Relaxed structures: Sn3Te4

In Sn3Te4, every Sn atom was replaced by Si, Ge or Pb. Each began in the structure of Sn3Te4, and the atoms and the lattice relaxed within its symmetry.

Sn3Te4 (R-3m), relaxed in LDA (CP2K):
{"group": "R-3m", "cell": {"a": 4.244, "c": 41.195}, "sites": [["Sn", "3a", 0, 0, 0], ["Sn", "6c", 0, 0, 0.2405], ["Te", "6c", 0, 0, 0.1323], ["Te", "6c", 0, 0, 0.3771]]}

Si3Te4 (R-3m), relaxed in r2SCAN+rVV10 (our DFT code):
{"group": "R-3m", "cell": {"a": 3.942, "c": 39.73}, "sites": [["Si", "3a", 0, 0, 0], ["Si", "6c", 0, 0, 0.2456], ["Te", "6c", 0, 0, 0.1246], ["Te", "6c", 0, 0, 0.3743]]}

Pb3Te4 (R-3m), unstable to distortion according to a learned potential, relaxed in r2SCAN+rVV10 (our DFT code):
{"group": "R-3m", "cell": {"a": 4.457, "c": 41.41}, "sites": [["Pb", "3a", 0, 0, 0], ["Pb", "6c", 0, 0, 0.2381], ["Te", "6c", 0, 0, 0.1363], ["Te", "6c", 0, 0, 0.379]]}

Pb3Te4 (R-3m), unstable to distortion according to a learned potential, relaxed in rVV10 (our DFT code):
{"group": "R-3m", "cell": {"a": 4.551, "c": 41.915}, "sites": [["Pb", "3a", 0, 0, 0], ["Pb", "6c", 0, 0, 0.2378], ["Te", "6c", 0, 0, 0.1372], ["Te", "6c", 0, 0, 0.3792]]}

Pb3Te4 (R-3m), unstable to distortion according to a learned potential, relaxed in LDA (CP2K):
{"group": "R-3m", "cell": {"a": 4.358, "c": 40.856}, "sites": [["Pb", "3a", 0, 0, 0], ["Pb", "6c", 0, 0, 0.2386], ["Te", "6c", 0, 0, 0.1361], ["Te", "6c", 0, 0, 0.3787]]}

Ge3Te4 (R-3m), held on the lattice of Sn3Te4, relaxed in r2SCAN+rVV10 (our DFT code):
{"group": "R-3m", "cell": {"a": 4.279, "c": 42.279}, "sites": [["Ge", "3a", 0, 0, 0], ["Ge", "6c", 0, 0, 0.2511], ["Te", "6c", 0, 0, 0.1154], ["Te", "6c", 0, 0, 0.3703]]}

Ge3Te4 (R-3m), held on the lattice of Sn3Te4, relaxed in rVV10 (our DFT code):
{"group": "R-3m", "cell": {"a": 4.391, "c": 42.386}, "sites": [["Ge", "3a", 0, 0, 0], ["Ge", "6c", 0, 0, 0.2435], ["Te", "6c", 0, 0, 0.1242], ["Te", "6c", 0, 0, 0.3729]]}
